Relaxed structures: Nb2W2MoC5

In Nb2W2MoC5, every Mo atom was replaced by Ti, V or Ru. Each began in the structure of Nb2W2MoC5, and the atoms and the lattice relaxed within its symmetry.

Nb2W2MoC5 (P3m1), relaxed in rSCAN (VASP):
{"group": "P3m1", "cell": {"a": 2.96, "c": 14.251}, "sites": [["C", "1c", "2/3", "1/3", 0.0983], ["C", "1c", "2/3", "1/3", 0.2922], ["C", "1c", "2/3", "1/3", 0.4997], ["C", "1c", "2/3", "1/3", 0.7074], ["C", "1c", "2/3", "1/3", 0.9023], ["Mo", "1a", 0, 0, 0.1983], ["Nb", "1a", 0, 0, 0.399], ["Nb", "1a", 0, 0, 0.6005], ["W", "1a", 0, 0, 0.0005], ["W", "1a", 0, 0, 0.8019]]}

Nb2W2MoC5 (P3m1), relaxed in OFR2 (VASP):
{"group": "P3m1", "cell": {"a": 2.956, "c": 14.272}, "sites": [["C", "1c", "2/3", "1/3", 0.0985], ["C", "1c", "2/3", "1/3", 0.2923], ["C", "1c", "2/3", "1/3", 0.4997], ["C", "1c", "2/3", "1/3", 0.7073], ["C", "1c", "2/3", "1/3", 0.9022], ["Mo", "1a", 0, 0, 0.1982], ["Nb", "1a", 0, 0, 0.3989], ["Nb", "1a", 0, 0, 0.6005], ["W", "1a", 0, 0, 0.0005], ["W", "1a", 0, 0, 0.802]]}

Nb2W2TiC5 (P3m1), relaxed in PBEsol (our DFT code):
{"group": "P3m1", "cell": {"a": 2.963, "c": 14.095}, "sites": [["C", "1c", "2/3", "1/3", 0.0961], ["C", "1c", "2/3", "1/3", 0.2939], ["C", "1c", "2/3", "1/3", 0.4994], ["C", "1c", "2/3", "1/3", 0.7071], ["C", "1c", "2/3", "1/3", 0.902], ["Nb", "1a", 0, 0, 0.3964], ["Nb", "1a", 0, 0, 0.5997], ["Ti", "1a", 0, 0, 0.2003], ["W", "1a", 0, 0, 0.0024], ["W", "1a", 0, 0, 0.8026]]}

Nb2W2TiC5 (P3m1), relaxed in rSCAN (VASP):
{"group": "P3m1", "cell": {"a": 2.984, "c": 14.122}, "sites": [["C", "1c", "2/3", "1/3", 0.096], ["C", "1c", "2/3", "1/3", 0.2933], ["C", "1c", "2/3", "1/3", 0.4994], ["C", "1c", "2/3", "1/3", 0.7072], ["C", "1c", "2/3", "1/3", 0.9021], ["Nb", "1a", 0, 0, 0.3968], ["Nb", "1a", 0, 0, 0.5995], ["Ti", "1a", 0, 0, 0.2007], ["W", "1a", 0, 0, 0.0025], ["W", "1a", 0, 0, 0.8025]]}

Nb2W2TiC5 (P3m1), relaxed in OFR2 (VASP):
{"group": "P3m1", "cell": {"a": 2.979, "c": 14.145}, "sites": [["C", "1c", "2/3", "1/3", 0.0964], ["C", "1c", "2/3", "1/3", 0.2932], ["C", "1c", "2/3", "1/3", 0.4993], ["C", "1c", "2/3", "1/3", 0.707], ["C", "1c", "2/3", "1/3", 0.9021], ["Nb", "1a", 0, 0, 0.3967], ["Nb", "1a", 0, 0, 0.5996], ["Ti", "1a", 0, 0, 0.2006], ["W", "1a", 0, 0, 0.0025], ["W", "1a", 0, 0, 0.8026]]}

Nb2W2VC5 (P3m1), relaxed in PBEsol (our DFT code):
{"group": "P3m1", "cell": {"a": 2.934, "c": 14.02}, "sites": [["C", "1c", "2/3", "1/3", 0.102], ["C", "1c", "2/3", "1/3", 0.288], ["C", "1c", "2/3", "1/3", 0.4973], ["C", "1c", "2/3", "1/3", 0.7072], ["C", "1c", "2/3", "1/3", 0.9044], ["Nb", "1a", 0, 0, 0.394], ["Nb", "1a", 0, 0, 0.5992], ["V", "1a", 0, 0, 0.1993], ["W", "1a", 0, 0, 0.005], ["W", "1a", 0, 0, 0.8035]]}

Nb2W2VC5 (P3m1), relaxed in rSCAN (VASP):
{"group": "P3m1", "cell": {"a": 2.954, "c": 14.049}, "sites": [["C", "1c", "2/3", "1/3", 0.1019], ["C", "1c", "2/3", "1/3", 0.2875], ["C", "1c", "2/3", "1/3", 0.4973], ["C", "1c", "2/3", "1/3", 0.7074], ["C", "1c", "2/3", "1/3", 0.9046], ["Nb", "1a", 0, 0, 0.3942], ["Nb", "1a", 0, 0, 0.5991], ["V", "1a", 0, 0, 0.1994], ["W", "1a", 0, 0, 0.0051], ["W", "1a", 0, 0, 0.8035]]}

Nb2W2VC5 (P3m1), relaxed in OFR2 (VASP):
{"group": "P3m1", "cell": {"a": 2.95, "c": 14.077}, "sites": [["C", "1c", "2/3", "1/3", 0.1021], ["C", "1c", "2/3", "1/3", 0.2878], ["C", "1c", "2/3", "1/3", 0.4973], ["C", "1c", "2/3", "1/3", 0.7071], ["C", "1c", "2/3", "1/3", 0.9044], ["Nb", "1a", 0, 0, 0.3942], ["Nb", "1a", 0, 0, 0.5991], ["V", "1a", 0, 0, 0.1995], ["W", "1a", 0, 0, 0.005], ["W", "1a", 0, 0, 0.8034]]}

Nb2W2RuC5 (P3m1), relaxed in PBEsol (our DFT code):
{"group": "P3m1", "cell": {"a": 2.933, "c": 14.142}, "sites": [["C", "1c", "2/3", "1/3", 0.0969], ["C", "1c", "2/3", "1/3", 0.2862], ["C", "1c", "2/3", "1/3", 0.4982], ["C", "1c", "2/3", "1/3", 0.7084], ["C", "1c", "2/3", "1/3", 0.9046], ["Nb", "1a", 0, 0, 0.3982], ["Nb", "1a", 0, 0, 0.6012], ["Ru", "1a", 0, 0, 0.1987], ["W", "1a", 0, 0, 0.0039], ["W", "1a", 0, 0, 0.8037]]}

Nb2W2RuC5 (P3m1), relaxed in rSCAN (VASP):
{"group": "P3m1", "cell": {"a": 2.952, "c": 14.195}, "sites": [["C", "1c", "2/3", "1/3", 0.0956], ["C", "1c", "2/3", "1/3", 0.286], ["C", "1c", "2/3", "1/3", 0.4985], ["C", "1c", "2/3", "1/3", 0.7085], ["C", "1c", "2/3", "1/3", 0.9045], ["Nb", "1a", 0, 0, 0.3988], ["Nb", "1a", 0, 0, 0.6013], ["Ru", "1a", 0, 0, 0.1991], ["W", "1a", 0, 0, 0.004], ["W", "1a", 0, 0, 0.8036]]}

Nb2W2RuC5 (P3m1), relaxed in OFR2 (VASP):
{"group": "P3m1", "cell": {"a": 2.948, "c": 14.21}, "sites": [["C", "1c", "2/3", "1/3", 0.0964], ["C", "1c", "2/3", "1/3", 0.2863], ["C", "1c", "2/3", "1/3", 0.4983], ["C", "1c", "2/3", "1/3", 0.7083], ["C", "1c", "2/3", "1/3", 0.9045], ["Nb", "1a", 0, 0, 0.3986], ["Nb", "1a", 0, 0, 0.6012], ["Ru", "1a", 0, 0, 0.1989], ["W", "1a", 0, 0, 0.0039], ["W", "1a", 0, 0, 0.8036]]}
